Relaxed structures: MgLaCuGa

In MgLaCuGa, one Mg atom in 8 was replaced by Ag or Cd. All runs used one cell of 32 atoms, in which the atoms and the lattice relaxed.

MgLaCuGa (F-43m), relaxed in PBEsol:
{"group": "F-43m", "cell": {"a": 6.918}, "sites": [["Cu", "4d", 0.25, 0.25, 0.75], ["Ga", "4c", 0.25, 0.25, 0.25], ["La", "4a", 0, 0, 0], ["Mg", "4b", 0, 0, 0.5]]}

MgLaCuGa (F-43m), relaxed in r2SCAN+SOC:
{"group": "F-43m", "cell": {"a": 6.996}, "sites": [["Cu", "4d", 0.25, 0.25, 0.75], ["Ga", "4c", 0.25, 0.25, 0.25], ["La", "4a", 0, 0, 0], ["Mg", "4b", 0, 0, 0.5]]}

MgLaCuGa (F-43m), relaxed in HSE06:
{"group": "F-43m", "cell": {"a": 7.027}, "sites": [["Cu", "4d", 0.25, 0.25, 0.75], ["Ga", "4c", 0.25, 0.25, 0.25], ["La", "4a", 0, 0, 0], ["Mg", "4b", 0, 0, 0.5]]}

MgLaCuGa (F-43m), relaxed in HSEsol:
{"group": "F-43m", "cell": {"a": 6.952}, "sites": [["Cu", "4d", 0.25, 0.25, 0.75], ["Ga", "4c", 0.25, 0.25, 0.25], ["La", "4a", 0, 0, 0], ["Mg", "4b", 0, 0, 0.5]]}

Ag substituting for Mg in MgLaCuGa (F-43m), 1 in 8, relaxed in r2SCAN:
{"group": "F-43m", "cell": {"a": 13.959}, "sites": [["Ag", "4d", 0.25, 0.25, 0.75], ["Cu", "16e", 0.1256, 0.1256, 0.6256], ["Cu", "16e", 0.1258, 0.1258, 0.1258], ["Ga", "16e", 0.1252, 0.1252, 0.3748], ["Ga", "16e", 0.1268, 0.1268, 0.8732], ["La", "4a", 0, 0, 0], ["La", "4b", 0, 0, 0.5], ["La", "24g", 0.0001, 0.25, 0.25], ["Mg", "4c", 0.25, 0.25, 0.25], ["Mg", "24f", 0, 0, 0.2503]]}

Ag substituting for Mg in MgLaCuGa (F-43m), 1 in 8, relaxed in PBEsol:
{"group": "F-43m", "cell": {"a": 13.798}, "sites": [["Ag", "4d", 0.25, 0.25, 0.75], ["Cu", "16e", 0.1257, 0.1257, 0.1257], ["Cu", "16e", 0.1263, 0.1263, 0.6263], ["Ga", "16e", 0.1251, 0.1251, 0.3749], ["Ga", "16e", 0.1275, 0.1275, 0.8725], ["La", "4a", 0, 0, 0], ["La", "4b", 0, 0, 0.5], ["La", "24g", 0.0003, 0.25, 0.25], ["Mg", "4c", 0.25, 0.25, 0.25], ["Mg", "24f", 0, 0, 0.2503]]}

Ag substituting for Mg in MgLaCuGa (F-43m), 1 in 8, relaxed in r2SCAN+SOC:
{"group": "F-43m", "cell": {"a": 13.957}, "sites": [["Ag", "4d", 0.25, 0.25, 0.75], ["Cu", "16e", 0.1256, 0.1256, 0.6256], ["Cu", "16e", 0.1258, 0.1258, 0.1258], ["Ga", "16e", 0.1252, 0.1252, 0.3748], ["Ga", "16e", 0.1268, 0.1268, 0.8732], ["La", "4a", 0, 0, 0], ["La", "4b", 0, 0, 0.5], ["La", "24g", 0.0001, 0.25, 0.25], ["Mg", "4c", 0.25, 0.25, 0.25], ["Mg", "24f", 0, 0, 0.2503]]}

Ag substituting for Mg in MgLaCuGa (F-43m), 1 in 8, relaxed in HSE06:
{"group": "F-43m", "cell": {"a": 14.021}, "sites": [["Ag", "4d", 0.25, 0.25, 0.75], ["Cu", "16e", 0.1255, 0.1255, 0.1255], ["Cu", "16e", 0.1262, 0.1262, 0.6262], ["Ga", "16e", 0.1247, 0.1247, 0.3753], ["Ga", "16e", 0.1273, 0.1273, 0.8727], ["La", "4a", 0, 0, 0], ["La", "4b", 0, 0, 0.5], ["La", "24g", 0.0012, 0.25, 0.25], ["Mg", "4c", 0.25, 0.25, 0.25], ["Mg", "24f", 0, 0, 0.2506]]}

Cd substituting for Mg in MgLaCuGa (F-43m), 1 in 8, relaxed in r2SCAN:
{"group": "F-43m", "cell": {"a": 13.986}, "sites": [["Cd", "4d", 0.25, 0.25, 0.75], ["Cu", "16e", 0.1234, 0.1234, 0.6234], ["Cu", "16e", 0.1261, 0.1261, 0.1261], ["Ga", "16e", 0.1246, 0.1246, 0.8754], ["Ga", "16e", 0.1253, 0.1253, 0.3747], ["La", "4a", 0, 0, 0], ["La", "4b", 0, 0, 0.5], ["La", "24g", 0.0005, 0.25, 0.75], ["Mg", "4c", 0.25, 0.25, 0.25], ["Mg", "24f", 0, 0, 0.2504]]}

Cd substituting for Mg in MgLaCuGa (F-43m), 1 in 8, relaxed in PBEsol:
{"group": "F-43m", "cell": {"a": 13.826}, "sites": [["Cd", "4d", 0.25, 0.25, 0.75], ["Cu", "16e", 0.1241, 0.1241, 0.6241], ["Cu", "16e", 0.1258, 0.1258, 0.1258], ["Ga", "16e", 0.1249, 0.1249, 0.8751], ["Ga", "16e", 0.1253, 0.1253, 0.3747], ["La", "4a", 0, 0, 0], ["La", "4b", 0, 0, 0.5], ["La", "24g", 0.0004, 0.25, 0.75], ["Mg", "4c", 0.25, 0.25, 0.25], ["Mg", "24f", 0, 0, 0.2504]]}

Cd substituting for Mg in MgLaCuGa (F-43m), 1 in 8, relaxed in r2SCAN+SOC:
{"group": "F-43m", "cell": {"a": 13.985}, "sites": [["Cd", "4d", 0.25, 0.25, 0.75], ["Cu", "16e", 0.1233, 0.1233, 0.6233], ["Cu", "16e", 0.1261, 0.1261, 0.1261], ["Ga", "16e", 0.1246, 0.1246, 0.8754], ["Ga", "16e", 0.1253, 0.1253, 0.3747], ["La", "4a", 0, 0, 0], ["La", "4b", 0, 0, 0.5], ["La", "24g", 0.0005, 0.25, 0.75], ["Mg", "4c", 0.25, 0.25, 0.25], ["Mg", "24f", 0, 0, 0.2504]]}

Cd substituting for Mg in MgLaCuGa (F-43m), 1 in 8, relaxed in HSE06:
{"group": "F-43m", "cell": {"a": 14.046}, "sites": [["Cd", "4d", 0.25, 0.25, 0.75], ["Cu", "16e", 0.1239, 0.1239, 0.6239], ["Cu", "16e", 0.1259, 0.1259, 0.1259], ["Ga", "16e", 0.1249, 0.1249, 0.3751], ["Ga", "16e", 0.125, 0.125, 0.875], ["La", "4a", 0, 0, 0], ["La", "4b", 0, 0, 0.5], ["La", "24g", 0.0005, 0.25, 0.25], ["Mg", "4c", 0.25, 0.25, 0.25], ["Mg", "24f", 0, 0, 0.2506]]}

Cd substituting for Mg in MgLaCuGa (F-43m), 1 in 8, relaxed in HSEsol:
{"group": "F-43m", "cell": {"a": 13.889}, "sites": [["Cd", "4d", 0.25, 0.25, 0.75], ["Cu", "16e", 0.1245, 0.1245, 0.6245], ["Cu", "16e", 0.1259, 0.1259, 0.1259], ["Ga", "16e", 0.1249, 0.1249, 0.3751], ["Ga", "16e", 0.1253, 0.1253, 0.8747], ["La", "4a", 0, 0, 0], ["La", "4b", 0, 0, 0.5], ["La", "24g", 0.0006, 0.25, 0.25], ["Mg", "4c", 0.25, 0.25, 0.25], ["Mg", "24f", 0, 0, 0.2506]]}
